Relaxed structures: PtAg3

Shear strain was applied to PtAg3 between [001] and [110]. The strain is the decrease of the right angle between them, in hundredths of a radian. Only the atoms relaxed in the strained cells.

PtAg3 (Pm-3m), relaxed in optB86b-vdW (VASP):
{"group": "Pm-3m", "cell": {"a": 4.045}, "sites": [["Ag", "3c", 0, 0.5, 0.5], ["Pt", "1a", 0, 0, 0]]}

PtAg3 (Pm-3m), relaxed in r2SCAN-L (VASP):
{"group": "Pm-3m", "cell": {"a": 4.086}, "sites": [["Ag", "3c", 0, 0.5, 0.5], ["Pt", "1a", 0, 0, 0]]}

PtAg3 (Pm-3m), relaxed in r2SCAN+rVV10 (VASP):
{"group": "Pm-3m", "cell": {"a": 4.037}, "sites": [["Ag", "3c", 0, 0.5, 0.5], ["Pt", "1a", 0, 0, 0]]}

PtAg3 (Pm-3m), relaxed in AM05 (SIESTA):
{"group": "Pm-3m", "cell": {"a": 4.018}, "sites": [["Ag", "3c", 0, 0.5, 0.5], ["Pt", "1a", 0, 0, 0]]}

PtAg3 (Pm-3m), +1.2% shear strain between [001] and [110], relaxed in r2SCAN (VASP):
{"group": "C2/m", "cell": {"a": 5.735, "b": 5.735, "c": 4.055, "beta": 90.69}, "sites": [["Ag", "2b", 0, 0.5, 0], ["Ag", "4f", 0.25, 0.25, 0.5], ["Pt", "2a", 0, 0, 0]]}

PtAg3 (Pm-3m), +1.2% shear strain between [001] and [110], relaxed in PBEsol (Quantum ESPRESSO):
{"group": "C2/m", "cell": {"a": 5.672, "b": 5.672, "c": 4.011, "beta": 90.69}, "sites": [["Ag", "2b", 0, 0.5, 0], ["Ag", "4f", 0.25, 0.25, 0.5], ["Pt", "2a", 0, 0, 0]]}

PtAg3 (Pm-3m), +1.2% shear strain between [001] and [110], relaxed in optB86b-vdW (VASP):
{"group": "C2/m", "cell": {"a": 5.721, "b": 5.72, "c": 4.045, "beta": 90.69}, "sites": [["Ag", "2b", 0, 0.5, 0], ["Ag", "4f", 0.25, 0.25, 0.5], ["Pt", "2a", 0, 0, 0]]}

PtAg3 (Pm-3m), +1.2% shear strain between [001] and [110], relaxed in r2SCAN-L (VASP):
{"group": "C2/m", "cell": {"a": 5.779, "b": 5.779, "c": 4.086, "beta": 90.69}, "sites": [["Ag", "2b", 0, 0.5, 0], ["Ag", "4f", 0.25, 0.25, 0.5], ["Pt", "2a", 0, 0, 0]]}

PtAg3 (Pm-3m), +1.2% shear strain between [001] and [110], relaxed in r2SCAN+rVV10 (VASP):
{"group": "C2/m", "cell": {"a": 5.709, "b": 5.709, "c": 4.037, "beta": 90.69}, "sites": [["Ag", "2b", 0, 0.5, 0], ["Ag", "4f", 0.25, 0.25, 0.5], ["Pt", "2a", 0, 0, 0]]}

PtAg3 (Pm-3m), +1.2% shear strain between [001] and [110], relaxed in AM05 (SIESTA):
{"group": "C2/m", "cell": {"a": 5.682, "b": 5.682, "c": 4.018, "beta": 90.69}, "sites": [["Ag", "2b", 0, 0.5, 0], ["Ag", "4f", 0.25, 0.25, 0.5], ["Pt", "2a", 0, 0, 0]]}

PtAg3 (Pm-3m), +2.4% shear strain between [001] and [110], relaxed in r2SCAN (VASP):
{"group": "C2/m", "cell": {"a": 5.735, "b": 5.735, "c": 4.055, "beta": 91.38}, "sites": [["Ag", "2b", 0, 0.5, 0], ["Ag", "4f", 0.25, 0.25, 0.5], ["Pt", "2a", 0, 0, 0]]}

PtAg3 (Pm-3m), +2.4% shear strain between [001] and [110], relaxed in PBEsol (Quantum ESPRESSO):
{"group": "C2/m", "cell": {"a": 5.672, "b": 5.672, "c": 4.011, "beta": 91.38}, "sites": [["Ag", "2b", 0, 0.5, 0], ["Ag", "4f", 0.25, 0.25, 0.5], ["Pt", "2a", 0, 0, 0]]}

PtAg3 (Pm-3m), +2.4% shear strain between [001] and [110], relaxed in optB86b-vdW (VASP):
{"group": "C2/m", "cell": {"a": 5.721, "b": 5.72, "c": 4.045, "beta": 91.38}, "sites": [["Ag", "2b", 0, 0.5, 0], ["Ag", "4f", 0.25, 0.25, 0.5], ["Pt", "2a", 0, 0, 0]]}

PtAg3 (Pm-3m), +2.4% shear strain between [001] and [110], relaxed in r2SCAN-L (VASP):
{"group": "C2/m", "cell": {"a": 5.779, "b": 5.779, "c": 4.086, "beta": 91.38}, "sites": [["Ag", "2b", 0, 0.5, 0], ["Ag", "4f", 0.25, 0.25, 0.5], ["Pt", "2a", 0, 0, 0]]}

PtAg3 (Pm-3m), +2.4% shear strain between [001] and [110], relaxed in r2SCAN+rVV10 (VASP):
{"group": "C2/m", "cell": {"a": 5.709, "b": 5.709, "c": 4.037, "beta": 91.38}, "sites": [["Ag", "2b", 0, 0.5, 0], ["Ag", "4f", 0.25, 0.25, 0.5], ["Pt", "2a", 0, 0, 0]]}

PtAg3 (Pm-3m), +2.4% shear strain between [001] and [110], relaxed in AM05 (SIESTA):
{"group": "C2/m", "cell": {"a": 5.682, "b": 5.682, "c": 4.018, "beta": 91.38}, "sites": [["Ag", "2b", 0, 0.5, 0], ["Ag", "4f", 0.25, 0.25, 0.5], ["Pt", "2a", 0, 0, 0]]}

PtAg3 (Pm-3m), +3.6% shear strain between [001] and [110], relaxed in r2SCAN (VASP):
{"group": "C2/m", "cell": {"a": 5.736, "b": 5.735, "c": 4.056, "beta": 92.06}, "sites": [["Ag", "2b", 0, 0.5, 0], ["Ag", "4f", 0.25, 0.25, 0.5], ["Pt", "2a", 0, 0, 0]]}

PtAg3 (Pm-3m), +3.6% shear strain between [001] and [110], relaxed in PBEsol (Quantum ESPRESSO):
{"group": "C2/m", "cell": {"a": 5.673, "b": 5.672, "c": 4.011, "beta": 92.06}, "sites": [["Ag", "2b", 0, 0.5, 0], ["Ag", "4f", 0.25, 0.25, 0.5], ["Pt", "2a", 0, 0, 0]]}

PtAg3 (Pm-3m), +3.6% shear strain between [001] and [110], relaxed in optB86b-vdW (VASP):
{"group": "C2/m", "cell": {"a": 5.721, "b": 5.72, "c": 4.046, "beta": 92.06}, "sites": [["Ag", "2b", 0, 0.5, 0], ["Ag", "4f", 0.25, 0.25, 0.5], ["Pt", "2a", 0, 0, 0]]}

PtAg3 (Pm-3m), +3.6% shear strain between [001] and [110], relaxed in r2SCAN-L (VASP):
{"group": "C2/m", "cell": {"a": 5.78, "b": 5.779, "c": 4.087, "beta": 92.06}, "sites": [["Ag", "2b", 0, 0.5, 0], ["Ag", "4f", 0.25, 0.25, 0.5], ["Pt", "2a", 0, 0, 0]]}

PtAg3 (Pm-3m), +3.6% shear strain between [001] and [110], relaxed in r2SCAN+rVV10 (VASP):
{"group": "C2/m", "cell": {"a": 5.709, "b": 5.709, "c": 4.037, "beta": 92.06}, "sites": [["Ag", "2b", 0, 0.5, 0], ["Ag", "4f", 0.25, 0.25, 0.5], ["Pt", "2a", 0, 0, 0]]}

PtAg3 (Pm-3m), +3.6% shear strain between [001] and [110], relaxed in AM05 (SIESTA):
{"group": "C2/m", "cell": {"a": 5.683, "b": 5.682, "c": 4.018, "beta": 92.06}, "sites": [["Ag", "2b", 0, 0.5, 0], ["Ag", "4f", 0.25, 0.25, 0.5], ["Pt", "2a", 0, 0, 0]]}
